Relaxed structures: MoO3

Biaxial strain was applied to a sheet of MoO3 in its plane. Positive strain is tensile. Only the atoms relaxed in the strained cells.

A sheet of MoO3, relaxed in revTPSS (VASP):
8
Lattice="3.7121 0 0 0 3.9237 0 0 0 19.2678" pbc="T T F"
O 0.928 0.139 6.508
Mo 0.928 0.299 8.177
O 0.928 2.046 8.393
O 2.784 3.923 8.713
O 0.928 0.001 10.555
O 2.784 1.877 10.875
Mo 2.784 3.624 11.091
O 2.784 3.785 12.759

A sheet of MoO3, -1.2% biaxial strain in its plane, relaxed in PBEsol (Quantum ESPRESSO):
8
Lattice="3.6275 0 0 0 3.8068 0 0 0 19.2678" pbc="T T F"
O 0.907 0.112 6.452
Mo 0.907 0.221 8.12
O 0.907 1.973 8.379
O 2.721 3.78 8.686
O 0.907 0.027 10.582
O 2.721 1.833 10.888
Mo 2.721 3.586 11.147
O 2.721 3.695 12.816

A sheet of MoO3, -1.2% biaxial strain in its plane, relaxed in revTPSS (VASP):
8
Lattice="3.6671 0 0 0 3.8769 0 0 0 19.2678" pbc="T T F"
O 0.917 0.141 6.469
Mo 0.917 0.275 8.14
O 0.917 2.024 8.382
O 2.75 3.86 8.702
O 0.917 0.017 10.566
O 2.75 1.853 10.886
Mo 2.75 3.602 11.128
O 2.75 3.736 12.798

A sheet of MoO3, +1.2% biaxial strain in its plane, relaxed in PBEsol (Quantum ESPRESSO):
8
Lattice="3.7156 0 0 0 3.8993 0 0 0 19.2678" pbc="T T F"
O 0.929 0.116 6.536
Mo 0.929 0.278 8.201
O 0.929 2.024 8.412
O 2.787 0.006 8.714
O 0.929 3.893 10.554
O 2.787 1.875 10.856
Mo 2.787 3.621 11.067
O 2.787 3.783 12.731

A sheet of MoO3, +1.2% biaxial strain in its plane, relaxed in revTPSS (VASP):
8
Lattice="3.7562 0 0 0 3.9711 0 0 0 19.2678" pbc="T T F"
O 0.939 0.139 6.546
Mo 0.939 0.327 8.212
O 0.939 2.07 8.405
O 2.817 0.02 8.725
O 0.939 3.951 10.543
O 2.817 1.901 10.862
Mo 2.817 3.644 11.056
O 2.817 3.832 12.722

A sheet of MoO3, +2.4% biaxial strain in its plane, relaxed in PBEsol (Quantum ESPRESSO):
8
Lattice="3.7597 0 0 0 3.9455 0 0 0 19.2678" pbc="T T F"
O 0.94 0.116 6.574
Mo 0.94 0.306 8.236
O 0.94 2.048 8.425
O 2.82 0.027 8.727
O 0.94 3.919 10.541
O 2.82 1.898 10.842
Mo 2.82 3.639 11.031
O 2.82 3.83 12.694

A sheet of MoO3, +2.4% biaxial strain in its plane, relaxed in revTPSS (VASP):
8
Lattice="3.8008 0 0 0 4.0182 0 0 0 19.2678" pbc="T T F"
O 0.95 0.138 6.582
Mo 0.95 0.353 8.245
O 0.95 2.093 8.418
O 2.851 0.042 8.738
O 0.95 3.976 10.53
O 2.851 1.926 10.85
Mo 2.851 3.665 11.023
O 2.851 3.88 12.686
